Relaxed structures: In2SbBi

In In2SbBi, every In atom was replaced by Al, Ga or Tl. Each began in the structure of In2SbBi, and the atoms and the lattice relaxed within its symmetry.

Al2SbBi (I-42d), relaxed in r2SCAN:
{"group": "I-42d", "cell": {"a": 6.271, "c": 12.533}, "sites": [["Al", "8d", 0.2409, 0.75, 0.625], ["Bi", "4a", 0, 0, 0], ["Sb", "4b", 0, 0, 0.5]]}

Al2SbBi (I-42d), relaxed in PBEsol:
{"group": "I-42d", "cell": {"a": 6.252, "c": 12.495}, "sites": [["Al", "8d", 0.2406, 0.75, 0.625], ["Bi", "4a", 0, 0, 0], ["Sb", "4b", 0, 0, 0.5]]}

Tl2SbBi (I-42d), relaxed in PBEsol:
{"group": "I-42d", "cell": {"a": 6.755, "c": 13.495}, "sites": [["Bi", "4a", 0, 0, 0], ["Sb", "4b", 0, 0, 0.5], ["Tl", "8d", 0.2407, 0.75, 0.625]]}

Ga2SbBi (I-42d), held on the lattice of In2SbBi, relaxed in r2SCAN:
{"group": "I-42d", "cell": {"a": 6.657, "c": 13.306}, "sites": [["Bi", "4a", 0, 0, 0], ["Ga", "8d", 0.2394, 0.75, 0.625], ["Sb", "4b", 0, 0, 0.5]]}

Ga2SbBi (I-42d), held on the lattice of In2SbBi, relaxed in PBEsol:
{"group": "I-42d", "cell": {"a": 6.619, "c": 13.233}, "sites": [["Bi", "4a", 0, 0, 0], ["Ga", "8d", 0.2393, 0.75, 0.625], ["Sb", "4b", 0, 0, 0.5]]}
